IrCu5 (P4/mmm)

IrCu5 was modelled from AgCu5 (P4/mmm) by replacing Ag by Pt, then replacing Pt by Ir.

How was it computed?
We optimised the atoms and lattice with plane-wave r2SCAN in our DFT code, keeping the symmetry. For comparison we relaxed it with the hybrid HSE06 (our DFT code), PBEsol (our DFT code) and r2SCAN+SOC (our DFT code).

Computing times, on virtual CPUs of a shared AMD EPYC server
Method | k-points | One run
r2SCAN (our DFT code) | 14×14×4 | 56 s on 1 CPU
r2SCAN (GPAW) | 14×14×4 | not given
PBEsol (our DFT code) | 14×14×4 | 35 s on 1 CPU
r2SCAN+SOC (our DFT code) | 14×14×4 | 82 s on 2 CPUs
HSE06 (our DFT code) | 11×11×3 | 60 s on 4 CPUs
RPA@r2SCAN (VASP) | n/a | not given
One run is the wall time to compute the 6-atom cell from scratch, at fixed geometry with those k-points, plus any analysis of its bands, orbitals and charges, which differs between methods. The RPA's time for a cell covers about twenty starts of its program, on the primitive cell and several k-meshes, which count as one run.

HSE06 tends to make a metal's bands too wide and its moments too large, so a GGA is often nearer to measurement. The density of states is a broadened average over interpolated bands, and can be 20% or more from the value at the Fermi level itself.

Where are the atoms?
The crystal is tetragonal (P4/mmm). Its primitive cell in extended XYZ format, in Å:
6
Lattice="2.6148 0 0 0 2.6148 0 0 0 10.5599" pbc="T T T"
Cu 0 0 0
Cu 0 0 3.401
Cu 0 0 7.159
Cu 1.307 1.307 1.689
Cu 1.307 1.307 8.871
Ir 1.307 1.307 5.28

What does the calculation predict?
Property | Method and value
Formation energy (eV/atom) | r2SCAN gives 0.082, HSE06 gives 0.103, PBEsol gives 0.089, r2SCAN+SOC gives 0.072
Volume per atom (Å³) | r2SCAN gives 12.03, HSE06 gives 12.40, PBEsol gives 11.90, r2SCAN+SOC gives 12.04
Bulk modulus (GPa) | PBEsol gives 195
Density of states at E_F (states/eV per atom) | r2SCAN gives 0.60, HSE06 gives 0.42, PBEsol gives 0.64, r2SCAN+SOC gives 0.52
Shear modulus (GPa) | PBEsol gives 67
Debye temperature from elasticity (K) | PBEsol gives 347
Highest phonon at Γ (cm⁻¹) | PBEsol gives 257

It has no band gap in r2SCAN, and the states at the Fermi level are mainly Ir d and Cu d. It has none in HSE06 either.

What is known of its stability?
At 0 K, PBEsol finds no imaginary vibration at the zone centre. In r2SCAN it is unstable against its elements. The RPA's numerical error is about 5 meV per atom in a crystal with a clear gap and 15 in one without, or at times three times that, so it doesn't resolve smaller differences. In RPA@r2SCAN (VASP), at the r2SCAN geometry, this crystal's formation energy from the elements is 0.073 eV/atom.